Computed properties of Nb4S3Se2Te3 (P3m1)

This crystal was derived from Mo4S3Se2Te3 (P3m1; itself made from MoTe2 by substitution) by replacing Mo by Nb.

How was it computed?
The geometry is from r2SCAN+rVV10 (our DFT code, 500 eV cutoff) under symmetry constraints. Values from rVV10 (our DFT code) follow a separate relaxation.

Computing times, on virtual CPUs of a shared AMD EPYC server
Method | k-points | One run
r2SCAN+rVV10 (our DFT code) | 10×10×1 | 88 s on 1 CPU
r2SCAN+rVV10 (VASP) | 10×10×1 | not given
rVV10 (our DFT code) | 10×10×1 | 51 s on 1 CPU
SCAN (VASP) | 10×10×1 | not given
HSE06 (our DFT code) | 6×6×1 | 2 min on 2 CPUs
HISS (our DFT code) | 6×6×1 | 2.7 min on 2 CPUs
One run is the wall time to compute the 12-atom cell from scratch, at fixed geometry with those k-points, plus any analysis of its bands, orbitals and charges, which differs between methods.

The formation energy's elemental references include the S8 molecule. The density of states is a broadened average over interpolated bands, and can be 20% or more from the value at the Fermi level itself.

What does the calculation predict?
Property | Method and value
Formation energy (eV/atom) | r2SCAN+rVV10 gives −0.891, rVV10 gives −0.741
Volume per atom (Å³) | r2SCAN+rVV10 gives 23.08, rVV10 gives 23.68
Density of states within 0.4 eV of E_F (states/eV per atom) | r2SCAN+rVV10 gives 0.76, rVV10 gives 0.81

It has no band gap in r2SCAN+rVV10, and the states at the Fermi level are mainly Nb d. SCAN+rVV10 in the program VASP has no result, as its relaxation didn't settle in 14 steps.

Where are the atoms?
The crystal is trigonal (P3m1). Its primitive cell in extended XYZ format, in Å:
12
Lattice="3.4885 0 0 -1.7442 3.0211 0 0 0 26.2848" pbc="T T T"
S 1.744 1.007 21.461
S 0 0 18.543
S 1.744 1.007 24.473
Se 0 0 1.253
Se 0 0 4.564
Nb 1.744 1.007 2.901
Nb 0 0 9.742
Nb 1.744 1.007 17.139
Nb 0 0 22.96
Te 1.744 1.007 7.836
Te 1.744 1.007 11.656
Te 0 0 15.18